Relaxed structures: Na2TlInI4

In Na2TlInI4, every Na atom was replaced by Li, K or Ag. Each began in the structure of Na2TlInI4, and the atoms and the lattice relaxed within its symmetry.

Na2TlInI4 (P2/m), relaxed in r2SCAN+rVV10:
{"group": "P2/m", "cell": {"a": 8.04, "b": 4.645, "c": 8.396, "beta": 108.63}, "sites": [["I", "2m", 0.2598, 0, 0.7766], ["I", "2n", 0.2424, 0.5, 0.2241], ["In", "1g", 0.5, 0, 0.5], ["Na", "1a", 0, 0, 0], ["Na", "1e", 0.5, 0.5, 0], ["Tl", "1f", 0, 0.5, 0.5]]}

Li2TlInI4 (P2/m), relaxed in PBEsol:
{"group": "P2/m", "cell": {"a": 7.604, "b": 4.395, "c": 8.183, "beta": 108.05}, "sites": [["I", "2m", 0.2654, 0, 0.7935], ["I", "2n", 0.2369, 0.5, 0.2072], ["In", "1g", 0.5, 0, 0.5], ["Li", "1a", 0, 0, 0], ["Li", "1e", 0.5, 0.5, 0], ["Tl", "1f", 0, 0.5, 0.5]]}

Li2TlInI4 (P2/m), relaxed in r2SCAN+rVV10:
{"group": "P2/m", "cell": {"a": 7.644, "b": 4.417, "c": 8.327, "beta": 107.82}, "sites": [["I", "2m", 0.2654, 0, 0.7935], ["I", "2n", 0.2368, 0.5, 0.207], ["In", "1g", 0.5, 0, 0.5], ["Li", "1a", 0, 0, 0], ["Li", "1e", 0.5, 0.5, 0], ["Tl", "1f", 0, 0.5, 0.5]]}

K2TlInI4 (P2/m), relaxed in PBEsol:
{"group": "P2/m", "cell": {"a": 8.493, "b": 4.906, "c": 8.532, "beta": 109.4}, "sites": [["I", "2m", 0.2501, 0, 0.7467], ["I", "2n", 0.2526, 0.5, 0.2542], ["In", "1g", 0.5, 0, 0.5], ["K", "1a", 0, 0, 0], ["K", "1e", 0.5, 0.5, 0], ["Tl", "1f", 0, 0.5, 0.5]]}

K2TlInI4 (P2/m), relaxed in r2SCAN+rVV10:
{"group": "P2/m", "cell": {"a": 8.518, "b": 4.92, "c": 8.602, "beta": 109.29}, "sites": [["I", "2m", 0.2512, 0, 0.7508], ["I", "2n", 0.2509, 0.5, 0.2499], ["In", "1g", 0.5, 0, 0.5], ["K", "1a", 0, 0, 0], ["K", "1e", 0.5, 0.5, 0], ["Tl", "1f", 0, 0.5, 0.5]]}

Ag2TlInI4 (P2/m), relaxed in PBEsol:
{"group": "P2/m", "cell": {"a": 7.64, "b": 4.426, "c": 8.102, "beta": 108.26}, "sites": [["Ag", "1a", 0, 0, 0], ["Ag", "1e", 0.5, 0.5, 0], ["I", "2m", 0.2645, 0, 0.7927], ["I", "2n", 0.2375, 0.5, 0.2082], ["In", "1g", 0.5, 0, 0.5], ["Tl", "1f", 0, 0.5, 0.5]]}

Ag2TlInI4 (P2/m), relaxed in r2SCAN+rVV10:
{"group": "P2/m", "cell": {"a": 7.713, "b": 4.464, "c": 8.254, "beta": 108.11}, "sites": [["Ag", "1a", 0, 0, 0], ["Ag", "1e", 0.5, 0.5, 0], ["I", "2m", 0.2639, 0, 0.7904], ["I", "2n", 0.2381, 0.5, 0.2105], ["In", "1g", 0.5, 0, 0.5], ["Tl", "1f", 0, 0.5, 0.5]]}

Ag2TlInI4 (P2/m), held on the lattice of Na2TlInI4, relaxed in r2SCAN:
{"group": "P2/m", "cell": {"a": 8.164, "b": 4.716, "c": 8.454, "beta": 108.79}, "sites": [["Ag", "1a", 0, 0, 0], ["Ag", "1e", 0.5, 0.5, 0], ["I", "2m", 0.265, 0, 0.7932], ["I", "2n", 0.2367, 0.5, 0.2074], ["In", "1g", 0.5, 0, 0.5], ["Tl", "1f", 0, 0.5, 0.5]]}

Ag2TlInI4 (P2/m), held on the lattice of Na2TlInI4, relaxed in PBEsol:
{"group": "P2/m", "cell": {"a": 8.065, "b": 4.659, "c": 8.265, "beta": 108.99}, "sites": [["Ag", "1a", 0, 0, 0], ["Ag", "1e", 0.5, 0.5, 0], ["I", "2m", 0.2661, 0, 0.7969], ["I", "2n", 0.2357, 0.5, 0.2039], ["In", "1g", 0.5, 0, 0.5], ["Tl", "1f", 0, 0.5, 0.5]]}

Ag2TlInI4 (P2/m), held on the lattice of Na2TlInI4, relaxed in r2SCAN+rVV10:
{"group": "P2/m", "cell": {"a": 8.041, "b": 4.644, "c": 8.397, "beta": 108.64}, "sites": [["Ag", "1a", 0, 0, 0], ["Ag", "1e", 0.5, 0.5, 0], ["I", "2m", 0.2649, 0, 0.7929], ["I", "2n", 0.2367, 0.5, 0.2076], ["In", "1g", 0.5, 0, 0.5], ["Tl", "1f", 0, 0.5, 0.5]]}
